Relaxed structures: Al2AsSb

One point defect at a time was put into Al2AsSb: Al vacancy (next to 3 As and 1 Sb); Al vacancy (next to 1 As and 3 Sb); Sb vacancy. The perfect cell has 36 atoms. Its lattice was held, and the atoms relaxed.

A neutral Al vacancy (next to 3 As and 1 Sb) in Al2AsSb (P3m1), 36-atom cell, spin-polarized, relaxed in PBE (VASP):
{"group": "R3m", "cell": {"a": 12.656, "c": 20.865}, "sites": [["Al", "3a", 0, 0, 0.5494], ["Al", "3a", 0, 0, 0.8846], ["Al", "9b", 0.2074, 0.1037, 0.3953], ["Al", "9b", 0.2205, 0.4411, 0.7342], ["Al", "9b", 0.2218, 0.4435, 0.3962], ["Al", "18c", 0.0046, 0.3341, 0.8816], ["As", "9b", 0.2177, 0.1088, 0.1845], ["As", "9b", 0.2219, 0.111, 0.8485], ["As", "9b", 0.2221, 0.4441, 0.1814], ["Sb", "3a", 0, 0, 0.0151], ["Sb", "3a", 0, 0, 0.3258], ["Sb", "3a", 0, 0, 0.6792], ["Sb", "18c", 0.0028, 0.3342, 0.0124]]}

A neutral Al vacancy (next to 1 As and 3 Sb) in Al2AsSb (P3m1), 36-atom cell, spin-polarized, relaxed in PBE (VASP):
{"group": "R3m", "cell": {"a": 12.656, "c": 20.865}, "sites": [["Al", "3a", 0, 0, 0.2848], ["Al", "3a", 0, 0, 0.6166], ["Al", "9b", 0.1065, 0.2131, 0.1053], ["Al", "9b", 0.1099, 0.555, 0.105], ["Al", "9b", 0.1106, 0.2211, 0.7739], ["Al", "18c", 0.0009, 0.3264, 0.9507], ["As", "3a", 0, 0, 0.0608], ["As", "3a", 0, 0, 0.4042], ["As", "3a", 0, 0, 0.7351], ["As", "18c", 0, 0.3316, 0.0706], ["Sb", "9b", 0.0946, 0.1892, 0.9042], ["Sb", "9b", 0.1096, 0.5548, 0.2346], ["Sb", "9b", 0.111, 0.5555, 0.9025]]}

A neutral Sb vacancy in Al2AsSb (P3m1), 36-atom cell, relaxed in PBE (VASP):
{"group": "R3m", "cell": {"a": 12.656, "c": 20.865}, "sites": [["Al", "3a", 0, 0, 0.2235], ["Al", "3a", 0, 0, 0.5528], ["Al", "3a", 0, 0, 0.8412], ["Al", "9b", 0.1706, 0.0853, 0.0607], ["Al", "9b", 0.2187, 0.4375, 0.3932], ["Al", "9b", 0.221, 0.4419, 0.0638], ["Al", "18c", 0.0051, 0.3365, 0.8853], ["As", "9b", 0.2159, 0.1079, 0.1802], ["As", "9b", 0.2196, 0.4391, 0.5134], ["As", "9b", 0.2216, 0.4433, 0.1844], ["Sb", "3a", 0, 0, 0.3517], ["Sb", "3a", 0, 0, 0.6844], ["Sb", "18c", 0.0147, 0.3464, 0.6817]]}
